Relaxed structures: La2O3

Films of La2O3 with (0001) faces were cut to different thicknesses. Each has the bulk's composition, and bare surfaces. The in-plane lattice was held at the bulk's, and all atoms relaxed.

The (0001) surface of La2O3 (P-3m1), 18.6 Å film, relaxed in PBE:
15
Lattice="3.9403 0 0 -1.9702 3.4124 0 0 0 29.7665" pbc="T T F"
O 0 2.275 6.551
La 1.97 1.137 7.168
O 0 0 8.708
La 0 2.275 10.226
O 1.97 1.137 10.891
O 0 2.275 12.688
La 1.97 1.137 13.352
O 0 0 14.883
La 0 2.275 16.414
O 1.97 1.137 17.079
O 0 2.275 18.876
La 1.97 1.137 19.541
O 0 0 21.059
La 0 2.275 22.598
O 1.97 1.137 23.216
